Relaxed structures: HfZr3N4

In HfZr3N4, every Zr atom was replaced by Ti, Nb or Ta. Each began in the structure of HfZr3N4, and the atoms and the lattice relaxed within its symmetry.

HfZr3N4 (Pmmm), relaxed in optPBE-vdW (VASP):
{"group": "Pmmm", "cell": {"a": 3.246, "b": 4.594, "c": 6.507}, "sites": [["Hf", "1e", 0, 0.5, 0], ["N", "1a", 0, 0, 0], ["N", "1c", 0, 0, 0.5], ["N", "2t", 0.5, 0.5, 0.242], ["Zr", "1g", 0, 0.5, 0.5], ["Zr", "2s", 0.5, 0, 0.2521]]}

HfZr3N4 (Pmmm), relaxed in LDA (Quantum ESPRESSO):
{"group": "Pmmm", "cell": {"a": 3.188, "b": 4.51, "c": 6.384}, "sites": [["Hf", "1e", 0, 0.5, 0], ["N", "1a", 0, 0, 0], ["N", "1c", 0, 0, 0.5], ["N", "2t", 0.5, 0.5, 0.2434], ["Zr", "1g", 0, 0.5, 0.5], ["Zr", "2s", 0.5, 0, 0.2514]]}

HfTi3N4 (Pmmm), relaxed in optPBE-vdW (VASP):
{"group": "Pmmm", "cell": {"a": 3.083, "b": 4.345, "c": 6.149}, "sites": [["Hf", "1e", 0, 0.5, 0], ["N", "1a", 0, 0, 0], ["N", "1c", 0, 0, 0.5], ["N", "2t", 0.5, 0.5, 0.2561], ["Ti", "1g", 0, 0.5, 0.5], ["Ti", "2s", 0.5, 0, 0.2642]]}

HfTi3N4 (Pmmm), relaxed in LDA (Quantum ESPRESSO):
{"group": "Pmmm", "cell": {"a": 3.017, "b": 4.264, "c": 6.025}, "sites": [["Hf", "1e", 0, 0.5, 0], ["N", "1a", 0, 0, 0], ["N", "1c", 0, 0, 0.5], ["N", "2t", 0.5, 0.5, 0.2584], ["Ti", "1g", 0, 0.5, 0.5], ["Ti", "2s", 0.5, 0, 0.2619]]}

HfNb3N4 (Pmmm), unstable to distortion according to a learned potential, relaxed in PBEsol (VASP):
{"group": "Pmmm", "cell": {"a": 3.098, "b": 4.401, "c": 6.275}, "sites": [["Hf", "1e", 0, 0.5, 0], ["N", "1a", 0, 0, 0], ["N", "1c", 0, 0, 0.5], ["N", "2t", 0.5, 0.5, 0.249], ["Nb", "1g", 0, 0.5, 0.5], ["Nb", "2s", 0.5, 0, 0.2525]]}

HfNb3N4 (Pmmm), unstable to distortion according to a learned potential, relaxed in LDA (Quantum ESPRESSO):
{"group": "Pmmm", "cell": {"a": 3.086, "b": 4.38, "c": 6.232}, "sites": [["Hf", "1e", 0, 0.5, 0], ["N", "1a", 0, 0, 0], ["N", "1c", 0, 0, 0.5], ["N", "2t", 0.5, 0.5, 0.2493], ["Nb", "1g", 0, 0.5, 0.5], ["Nb", "2s", 0.5, 0, 0.2527]]}

HfTa3N4 (Pmmm), unstable to distortion according to a learned potential, relaxed in r2SCAN (VASP):
{"group": "Pmmm", "cell": {"a": 3.112, "b": 4.424, "c": 6.307}, "sites": [["Hf", "1e", 0, 0.5, 0], ["N", "1a", 0, 0, 0], ["N", "1c", 0, 0, 0.5], ["N", "2t", 0.5, 0.5, 0.2506], ["Ta", "1g", 0, 0.5, 0.5], ["Ta", "2s", 0.5, 0, 0.2509]]}

HfTa3N4 (Pmmm), unstable to distortion according to a learned potential, relaxed in PBEsol (VASP):
{"group": "Pmmm", "cell": {"a": 3.097, "b": 4.399, "c": 6.27}, "sites": [["Hf", "1e", 0, 0.5, 0], ["N", "1a", 0, 0, 0], ["N", "1c", 0, 0, 0.5], ["N", "2t", 0.5, 0.5, 0.2521], ["Ta", "1g", 0, 0.5, 0.5], ["Ta", "2s", 0.5, 0, 0.2506]]}

HfTa3N4 (Pmmm), unstable to distortion according to a learned potential, relaxed in LDA (Quantum ESPRESSO):
{"group": "Pmmm", "cell": {"a": 3.08, "b": 4.372, "c": 6.222}, "sites": [["Hf", "1e", 0, 0.5, 0], ["N", "1a", 0, 0, 0], ["N", "1c", 0, 0, 0.5], ["N", "2t", 0.5, 0.5, 0.2527], ["Ta", "1g", 0, 0.5, 0.5], ["Ta", "2s", 0.5, 0, 0.2506]]}

HfNb3N4 (Pmmm), held on the lattice of HfZr3N4, relaxed in r2SCAN (VASP):
{"group": "Pmmm", "cell": {"a": 3.227, "b": 4.569, "c": 6.472}, "sites": [["Hf", "1e", 0, 0.5, 0], ["N", "1a", 0, 0, 0], ["N", "1c", 0, 0, 0.5], ["N", "2t", 0.5, 0.5, 0.2425], ["Nb", "1g", 0, 0.5, 0.5], ["Nb", "2s", 0.5, 0, 0.2668]]}

HfNb3N4 (Pmmm), held on the lattice of HfZr3N4, relaxed in PBEsol (VASP):
{"group": "Pmmm", "cell": {"a": 3.206, "b": 4.538, "c": 6.427}, "sites": [["Hf", "1e", 0, 0.5, 0], ["N", "1a", 0, 0, 0], ["N", "1c", 0, 0, 0.5], ["N", "2t", 0.5, 0.5, 0.2476], ["Nb", "1g", 0, 0.5, 0.5], ["Nb", "2s", 0.5, 0, 0.2552]]}

HfNb3N4 (Pmmm), held on the lattice of HfZr3N4, relaxed in LDA (Quantum ESPRESSO):
{"group": "Pmmm", "cell": {"a": 3.188, "b": 4.51, "c": 6.384}, "sites": [["Hf", "1e", 0, 0.5, 0], ["N", "1a", 0, 0, 0], ["N", "1c", 0, 0, 0.5], ["N", "2t", 0.5, 0.5, 0.248], ["Nb", "1g", 0, 0.5, 0.5], ["Nb", "2s", 0.5, 0, 0.2554]]}
